Relaxed structures: ReRu

One point defect at a time was put into ReRu: Re-on-Ru antisite; Re vacancy; Ru-on-Re antisite. The perfect cell has 32 atoms. Its lattice was held, and the atoms relaxed.

A neutral Re-on-Ru antisite in ReRu (R-3m), 32-atom cell, relaxed in PBEsol (VASP):
{"group": "R-3m", "cell": {"a": 10.826, "c": 13.235}, "sites": [["Re", "3a", 0, 0, 0], ["Re", "3b", 0, 0, 0.5], ["Re", "9d", 0, 0.5, 0.5], ["Re", "18g", 0, 0.2505, 0.5], ["Re", "18h", 0.0834, 0.1669, 0.1676], ["Ru", "9e", 0, 0.5, 0], ["Ru", "18f", 0, 0.2507, 0], ["Ru", "18h", 0.0835, 0.167, 0.6667]]}

A neutral Re vacancy in ReRu (R-3m), 32-atom cell, relaxed in PBEsol (VASP):
{"group": "R-3m", "cell": {"a": 10.826, "c": 13.235}, "sites": [["Re", "9e", 0, 0.5, 0], ["Re", "18f", 0, 0.2447, 0], ["Re", "18h", 0.0839, 0.1677, 0.6658], ["Ru", "3b", 0, 0, 0.5], ["Ru", "9d", 0, 0.5, 0.5], ["Ru", "18g", 0, 0.2484, 0.5], ["Ru", "18h", 0.0821, 0.1643, 0.1637]]}

A neutral Ru-on-Re antisite in ReRu (R-3m), 32-atom cell, relaxed in PBEsol (VASP):
{"group": "R-3m", "cell": {"a": 10.826, "c": 13.235}, "sites": [["Re", "9e", 0, 0.5, 0], ["Re", "18f", 0, 0.2496, 0], ["Re", "18h", 0.0837, 0.1674, 0.6666], ["Ru", "3a", 0, 0, 0], ["Ru", "3b", 0, 0, 0.5], ["Ru", "9d", 0, 0.5, 0.5], ["Ru", "18g", 0, 0.2499, 0.5], ["Ru", "18h", 0.0829, 0.1659, 0.1663]]}
